Cubic GeAsO3 from first principles

This crystal was built from PbBiO3 (Fm-3m; itself made from BaBiO3 by substitution) by replacing Bi by Sb, then replacing Sb by As, then replacing Pb by Ge.

How was it computed?
We optimised the atoms and lattice with plane-wave PBEsol in GPAW, keeping the symmetry. We then ran SCAN (VASP) on the result. For comparison we relaxed it with the machine-learned potential SevenNet-l3i5.

Computing times, on virtual CPUs of a shared server
Method | k-points | One run
PBEsol (GPAW) | 6×6×6 | 70 s on 2 CPUs
SCAN (VASP) | 6×6×6 | not given
SevenNet-l3i5 | n/a | under 1 s on 1 CPU
One run is the wall time to compute the 10-atom cell from scratch, at fixed geometry with those k-points, plus any analysis of its bands, orbitals and charges, which differs between methods.

A machine-learned potential finds that this structure, once disturbed, distorts and gains at least 285 meV per atom.

What does the calculation predict?
Band gap (eV): PBEsol gives 0.60, SCAN gives 0.72
Formation energy (eV/atom): PBEsol gives −0.774, SevenNet-l3i5 gives −0.648
Volume per atom (Å³): PBEsol gives 11.53, SevenNet-l3i5 gives 11.76
Harmonic-mean electron mass (m_e): PBEsol gives 0.246
Harmonic-mean hole mass (m_e): PBEsol gives 0.97, SCAN gives 0.88

In PBEsol the gap is indirect; the valence edge is mainly O p and As s; the conduction edge is mainly As s and As p.

What is known of its stability?
At 0 K, SevenNet-l3i5 finds it unstable, with imaginary vibration at the zone centre (down to 280i cm⁻¹).

Where are the atoms?
The crystal is cubic (Fm-3m). Its primitive cell in POSCAR format:
GeAsO3
1.0
0 3.8632 3.8632
3.8632 0 3.8632
3.8632 3.8632 0
O Ge As
6 2 2
Direct
0.7613 0.7613 0.2387
0.2387 0.2387 0.7613
0.2387 0.7613 0.7613
0.7613 0.2387 0.2387
0.7613 0.2387 0.7613
0.2387 0.7613 0.2387
0.75 0.75 0.75
0.25 0.25 0.25
0.5 0.5 0.5
0 0 0

As has 6 O at 1.84 to 2.02 Å.